Computed properties of ZnGa6SiN8 (P-42m)

The starting structure is that of Ga3AlN4 (P-43m), with Al replaced by equal parts of Zn and Si in one ordered arrangement.

Method
PBEsol: plane-wave DFT (VASP), gave the structure
HSE06@PBE: hybrid DFT (GPAW), at the PBEsol geometry
PET-OMat-S: machine-learned potential, relaxed for itself

Computing times, on virtual CPUs of a shared server
Method | k-points | One run
PBEsol (VASP) | 6×6×3 | not given
mBJ (VASP) | 6×6×3 | not given
HSE06@PBE (GPAW) | 3×3×2 | 1.9 min on 4 CPUs
PET-OMat-S | n/a | under 1 s on 1 CPU
One run is the wall time to compute the 16-atom cell from scratch, at fixed geometry with those k-points, plus any analysis of its bands, orbitals and charges, which differs between methods.

Structure
The crystal is tetragonal (P-42m). Its primitive cell in POSCAR format:
ZnGa6SiN8
1.0
3.1591 0 3.1591
3.1591 0 -3.1591
0 8.9108 0
N Si Zn Ga
8 1 1 6
Direct
0.259 0.741 0.3667
0.741 0.259 0.3667
0.2318 0.2318 0.1123
0.7682 0.7682 0.1123
0.2318 0.7682 0.8877
0.7682 0.2318 0.8877
0.259 0.259 0.6333
0.741 0.741 0.6333
0 0 0
0 0 0.5
0.5 0 0.2502
0 0.5 0.2502
0.5 0.5 0
0.5 0 0.7498
0 0.5 0.7498
0.5 0.5 0.5

Properties
Band gap (eV): PBEsol gives 1.69, HSE06@PBE gives 3.13
Formation energy (eV/atom): PBEsol gives −0.649, PET-OMat-S gives −0.548
Volume per atom (Å³): PBEsol gives 11.12, PET-OMat-S gives 11.49
Bulk modulus (GPa): PET-OMat-S gives 169
Harmonic-mean electron mass (m_e): PBEsol gives 0.186
Highest TO phonon at Γ (cm⁻¹): PBEsol gives 800, PET-OMat-S gives 779

In PBEsol the gap is direct; the valence edge is mainly N p; the conduction edge is mainly N s and Ga s. The tight-binding model GFN1-xTB disagrees on the bulk modulus, giving 95 GPa. GLLB-SC in the program GPAW has no result, as it didn't converge within the allowed steps.

Stability
At 0 K, PBEsol finds no imaginary vibration at the zone centre.